Computed properties of AlFeO3 (R3c)

AlFeO3 was derived from Fe2O3 (R-3c) by replacing 50% of the Fe by Al in an ordered pattern.

PBE: plane-wave DFT (VASP), gave the structure
MACE-MPA-0: machine-learned potential, relaxed for itself

Computing times, on virtual CPUs of a shared server
Method | k-points | One run
PBE (VASP) | 9×9×9 | 4.2 min on 8 CPUs
MACE-MPA-0 | n/a | under 1 s on 1 CPU
One run is the wall time to compute the 10-atom cell from scratch, at fixed geometry with those k-points, plus any analysis of its bands, orbitals and charges, which differs between methods.

Bulk AlFeO3 was computed with parallel spins. At its relaxed geometry under PBE, one antiparallel start ends about 295 meV per magnetic atom lower, so the moment, gap and stability given are not the ground state's.

The crystal is trigonal (R3c). Its primitive cell in JSON:
{"lattice_angstrom": [[2.4912, 1.4383, 4.4484], [-2.4912, 1.4383, 4.4484], [0.0, -2.8766, 4.4484]], "species": ["O", "O", "O", "O", "O", "O", "Al", "Al", "Fe", "Fe"], "fractional": [[0.4663, 0.7258, 0.0737], [0.0737, 0.4663, 0.7258], [0.2258, 0.9663, 0.5737], [0.9663, 0.5737, 0.2258], [0.5737, 0.2258, 0.9663], [0.7258, 0.0737, 0.4663], [0.8495, 0.8495, 0.8495], [0.3495, 0.3495, 0.3495], [0.6346, 0.6346, 0.6346], [0.1346, 0.1346, 0.1346]]}

Property | Method and value
Band gap (eV) | PBE gives 0.32
Formation energy (eV/atom) | PBE gives −2.035
Spin moment per atom (μB) | PBE gives 1.00
Volume per atom (Å³) | PBE gives 9.56, MACE-MPA-0 gives 9.66

In PBE the valence edge is mainly O p and Fe d; the conduction edge is mainly Fe d. The force field rigid-ion Morse disagrees on the volume per atom, giving 8.86 Å³.

The measured lattice constant a is 4.91009 Å at 4 K (Luo et al., 2025; one of 2 reports; on samples of about this composition whose sites are disordered), while PBE gives 4.982 Å for the parent's cell size. The measured lattice constant c is 13.3901 Å at 4 K (Luo et al., 2025; one of 2 reports; on samples of about this composition whose sites are disordered), while PBE gives 13.345 Å for the parent's cell size.

At 0 K, MACE-MPA-0 finds no imaginary vibration in a supercell of 80 atoms.